Relaxed structures: PtAg3

In PtAg3, one Pt atom in 8 was replaced by Sb or Bi. All runs used one cell of 32 atoms, in which the atoms and the lattice relaxed.

Sb substituting for Pt in PtAg3 (Pm-3m), 1 in 8, relaxed in r2SCAN:
{"group": "Pm-3m", "cell": {"a": 8.148}, "sites": [["Ag", "12i", 0, 0.2557, 0.2557], ["Ag", "12j", 0.2515, 0.2515, 0.5], ["Pt", "1b", 0.5, 0.5, 0.5], ["Pt", "3c", 0, 0.5, 0.5], ["Pt", "3d", 0, 0, 0.5], ["Sb", "1a", 0, 0, 0]]}

Sb substituting for Pt in PtAg3 (Pm-3m), 1 in 8, relaxed in PBEsol:
{"group": "Pm-3m", "cell": {"a": 8.061}, "sites": [["Ag", "12i", 0, 0.255, 0.255], ["Ag", "12j", 0.2514, 0.2514, 0.5], ["Pt", "1b", 0.5, 0.5, 0.5], ["Pt", "3c", 0, 0.5, 0.5], ["Pt", "3d", 0, 0, 0.5], ["Sb", "1a", 0, 0, 0]]}

Sb substituting for Pt in PtAg3 (Pm-3m), 1 in 8, relaxed in r2SCAN+D3(BJ):
{"group": "Pm-3m", "cell": {"a": 8.088}, "sites": [["Ag", "12i", 0, 0.2552, 0.2552], ["Ag", "12j", 0.2514, 0.2514, 0.5], ["Pt", "1b", 0.5, 0.5, 0.5], ["Pt", "3c", 0, 0.5, 0.5], ["Pt", "3d", 0, 0, 0.5], ["Sb", "1a", 0, 0, 0]]}

Sb substituting for Pt in PtAg3 (Pm-3m), 1 in 8, relaxed in HSE06:
{"group": "Pm-3m", "cell": {"a": 8.18}, "sites": [["Ag", "12i", 0, 0.2555, 0.2555], ["Ag", "12j", 0.2515, 0.2515, 0.5], ["Pt", "1b", 0.5, 0.5, 0.5], ["Pt", "3c", 0, 0.5, 0.5], ["Pt", "3d", 0, 0, 0.5], ["Sb", "1a", 0, 0, 0]]}

Bi substituting for Pt in PtAg3 (Pm-3m), 1 in 8, relaxed in r2SCAN:
{"group": "Pm-3m", "cell": {"a": 8.168}, "sites": [["Ag", "12i", 0, 0.2578, 0.2578], ["Ag", "12j", 0.2518, 0.2518, 0.5], ["Bi", "1a", 0, 0, 0], ["Pt", "1b", 0.5, 0.5, 0.5], ["Pt", "3c", 0, 0.5, 0.5], ["Pt", "3d", 0, 0, 0.5]]}

Bi substituting for Pt in PtAg3 (Pm-3m), 1 in 8, relaxed in PBEsol:
{"group": "Pm-3m", "cell": {"a": 8.08}, "sites": [["Ag", "12i", 0, 0.2572, 0.2572], ["Ag", "12j", 0.2518, 0.2518, 0.5], ["Bi", "1a", 0, 0, 0], ["Pt", "1b", 0.5, 0.5, 0.5], ["Pt", "3c", 0, 0.5, 0.5], ["Pt", "3d", 0, 0, 0.5]]}

Bi substituting for Pt in PtAg3 (Pm-3m), 1 in 8, relaxed in r2SCAN+D3(BJ):
{"group": "Pm-3m", "cell": {"a": 8.109}, "sites": [["Ag", "12i", 0, 0.2573, 0.2573], ["Ag", "12j", 0.2517, 0.2517, 0.5], ["Bi", "1a", 0, 0, 0], ["Pt", "1b", 0.5, 0.5, 0.5], ["Pt", "3c", 0, 0.5, 0.5], ["Pt", "3d", 0, 0, 0.5]]}

Bi substituting for Pt in PtAg3 (Pm-3m), 1 in 8, relaxed in HSE06:
{"group": "Pm-3m", "cell": {"a": 8.203}, "sites": [["Ag", "12i", 0, 0.2576, 0.2576], ["Ag", "12j", 0.2518, 0.2518, 0.5], ["Bi", "1a", 0, 0, 0], ["Pt", "1b", 0.5, 0.5, 0.5], ["Pt", "3c", 0, 0.5, 0.5], ["Pt", "3d", 0, 0, 0.5]]}
